Tetragonal Zr2PdIn from first principles

Zr2PdIn was derived from Zr2PdGa (P4/mmm) by replacing Ga by In.

Structure relaxed by r2SCAN in a DFT program. Relaxed separately: PBEsol.

Computing times, on virtual CPUs of a shared AMD EPYC server
Method | k-points | One run
r2SCAN | 13×13×5 | 25 s on 1 CPU
PBEsol | 13×13×5 | 14 s on 1 CPU
r2SCAN+D3(BJ) | 13×13×5 | 18 s on 1 CPU
HSE06 | 11×11×4 | 50 s on 4 CPUs
One run is the wall time to compute the 4-atom cell from scratch, at fixed geometry with those k-points, plus any analysis of its bands, orbitals and charges, which differs between methods.

The plasma energy is the unscreened one, from the bands' slopes on the Fermi surface, which was sampled on a fine grid of its own, and not on the k-mesh. It is not the plasmon's energy, which is shifted by transitions between bands. Among metals that have been measured, Drude fits to optical data mostly come within 10% of such values for simple and noble metals. They are up to about 40% lower for transition metals and their compounds, and lower still for strongly correlated ones. The mean over directions is a root mean square. The resistivity is only the part that phonons cause in a perfect, ordered crystal, by the Boltzmann equation with harmonic phonons and no thermal expansion. In tests, half of 74 compounds measured 1.1 to 2 times r2SCAN's value, or 1.2 to 2.1 times PBEsol's, in part from their defects. A quarter measured more, carbides often several times as much, and a few about a third less than was computed. The mean over directions is the inverse of the mean conductivity, and is near a polycrystal's value.

The crystal is tetragonal, P4/mmm (No. 123), with a = 3.116 Å, c = 8.265 Å. Its sites are In 1d (1/2, 1/2, 1/2); Zr 2g (0, 0, 0.229); Pd 1c (1/2, 1/2, 0).

Formation energy (eV/atom): r2SCAN gives −0.515, PBEsol gives −0.509
Volume per atom (Å³): r2SCAN gives 20.06, PBEsol gives 19.45
Resistivity from phonons at 300 K (mean over directions), in μΩ cm: r2SCAN gives 29.2, PBEsol gives 24.7
Drude plasma energy (mean over directions), in eV: r2SCAN gives 4.50, PBEsol gives 4.42

It has no band gap in r2SCAN, and the states at the Fermi level are mainly Zr d. It has none in HSE06 either.

At 0 K, r2SCAN finds no imaginary vibration in a supercell of 128 atoms, though the machine-learned potential SevenNet-l3i5 finds a vibration that is very soft or unstable.